Relaxed structures: BaAgFeAs2

In BaAgFeAs2, every Ag atom was replaced by Cu, Au or Hg. Each began in the structure of BaAgFeAs2, and the atoms and the lattice relaxed within its symmetry.

BaCuFeAs2 (F222), held on the lattice of BaAgFeAs2, spin-polarized, relaxed in PBE (VASP):
{"group": "F222", "cell": {"a": 6.024, "b": 6.025, "c": 12.776}, "sites": [["As", "8g", 0, 0, 0.3509], ["Ba", "4a", 0, 0, 0], ["Cu", "4c", 0.25, 0.25, 0.25], ["Fe", "4d", 0.25, 0.25, 0.75]]}
